Cubic BaSrMgMoO6 from first principles

This crystal was derived from Ba2MgMoO6 (Fm-3m) by replacing 50% of the Ba by Sr in an ordered pattern.

Method
We optimised the atoms and lattice with plane-wave r2SCAN in our DFT code, keeping the symmetry. We then ran the hybrid HSE06 (VASP) on the result. For comparison we relaxed it with PBEsol (our DFT code).

Computing times, on virtual CPUs of a shared AMD EPYC server
Method | k-points | One run
r2SCAN (our DFT code) | 6×6×6 | 29 s on 1 CPU
PBEsol (our DFT code) | 6×6×6 | 19 s on 1 CPU
r2SCAN+D3(BJ) (our DFT code) | 6×6×6 | 54 s on 1 CPU
MS0 (VASP) | 6×6×6 | not given
HSE06 (VASP) | 3×3×3 | not given
DD-r2SCANH (VASP) | 3×3×3 | not given
HSE06+BSE (VASP) | 6×6×6 | not given
One run is the wall time to compute the 10-atom cell from scratch, at fixed geometry with those k-points, plus any analysis of its bands, orbitals and charges, which differs between methods. One run of DD-r2SCANH (VASP) leaves out the run for its permittivity. The time of a method with +BSE in its name includes its semilocal bands and screening, but not the run whose gap it borrows.

A static permittivity above about 25 can be sensitive to the pseudopotential for Ba. Programs then differ by 10 to 40%, and two that agree can share an error.

Structure
data_BaSrMgMoO6
_symmetry_space_group_name_H-M 'F-43m'
_symmetry_Int_Tables_number 216
_cell_length_a 8.002
_cell_length_b 8.002
_cell_length_c 8.002
_cell_angle_alpha 90
_cell_angle_beta 90
_cell_angle_gamma 90
loop_
_atom_site_label
_atom_site_fract_x
_atom_site_fract_y
_atom_site_fract_z
O1 0 0 0.2601
Mg1 0 0 0
Mo1 0 0 0.5
Sr1 0.25 0.25 0.75
Ba1 0.25 0.25 0.25

Mg has 6 O at 2.08 Å; Mo has 6 O at 1.92 Å.

Stability
At 0 K, r2SCAN finds no imaginary vibration at the zone centre, though PBEsol finds it unstable, with imaginary vibration at the zone centre (down to 67i cm⁻¹).

Properties
Property | Method and value
Band gap (eV) | r2SCAN gives 2.46, HSE06 gives 3.43, PBEsol gives 2.13
Formation energy (eV/atom) | r2SCAN gives −2.886, PBEsol gives −2.726
Volume per atom (Å³) | r2SCAN gives 12.81, PBEsol gives 12.63
Mean static permittivity | r2SCAN gives 27.8, PBEsol gives 32.4
Bulk modulus (GPa) | PBEsol gives 137
Harmonic-mean electron mass (m_e) | r2SCAN gives 1.124, PBEsol gives 1.019

In r2SCAN the gap is indirect; the valence edge is mainly O p; the conduction edge is mainly Mo d. Excitons were added by the Bethe-Salpeter equation (HSE06+BSE, in VASP), on r2SCAN bands moved rigidly to the gap of HSE06. In tests, such excitons' binding energies lay 10 to 90% above those of published calculations. The ions are held still. In a polar crystal their screening weakens the real binding, at times severalfold if it is well under 1 eV. HSE06's gap is often 1 to 3 eV too narrow in a wide-gap crystal, and about 1 eV in a thin film, which puts the excitons too low by as much, and an index up to 15% too high. In HSE06+BSE, the lowest direct exciton's binding energy is 1.14 eV and the lowest bright exciton's energy is 3.07 eV. The binding energy counts from the smallest direct gap, and that exciton is dark or weak.